Monoclinic Y6Bi5S from first principles

This crystal was built from Y6As5S (C2/m) by replacing As by Bi.

How was it computed?
The geometry is from r2SCAN (VASP, 450 eV cutoff) under symmetry constraints. Values from PBEsol (GPAW) and the machine-learned potential PET-MAD-S 1.6 follow a separate relaxation.

Computing times, on virtual CPUs of a shared Intel Xeon server
Method | k-points | One run
r2SCAN (VASP) | 6×6×5 | not given
r2SCAN (GPAW) | 6×6×5 | 12 min on 8 CPUs
PBEsol (GPAW) | 6×6×5 | 4.8 min on 8 CPUs
PET-MAD-S 1.6 | n/a | under 1 s on 1 CPU
One run is the wall time to compute the 12-atom cell from scratch, at fixed geometry with those k-points, plus any analysis of its bands, orbitals and charges, which differs between methods.

The formation energy's elemental references include the S8 molecule. The density of states is a broadened average over interpolated bands, and can be 20% or more from the value at the Fermi level itself.

Where are the atoms?
The crystal is monoclinic (C2/m). Its primitive cell in extended XYZ format, in Å:
12
Lattice="-7.5924 -0.0073 -0.0011 3.7878 -6.5801 -0.0011 1.2694 2.1978 7.161" pbc="T T T"
S -1.268 -2.195 3.579
Bi 0 0 0
Bi -3.861 -2.163 -0.001
Bi 0.056 -4.425 -0.001
Bi -5.073 0.003 3.579
Bi 2.538 -4.393 3.579
Y -0.048 -0.082 5.361
Y -2.488 -4.307 1.798
Y 1.157 -2.196 1.858
Y -3.692 -2.193 5.301
Y -0.055 -4.294 5.301
Y -2.48 -0.096 1.858

What does the calculation predict?
Property | r2SCAN | PBEsol | PET-MAD-S 1.6
Formation energy (eV/atom) | −1.294 | −1.131 | −1.309
Volume per atom (Å³) | 29.83 | 28.60 | 29.79
Bulk modulus (GPa) | n/a | n/a | 53
Density of states within 0.4 eV of E_F (states/eV per atom) | 0.22 | 0.26 | n/a

It has no band gap in r2SCAN, and the states at the Fermi level are mainly Y d. r2SCAN-L in the program VASP has no result, as it failed a test of convergence.

What is known of its stability?
At 0 K, PET-MAD-S 1.6 finds no imaginary vibration at the zone centre.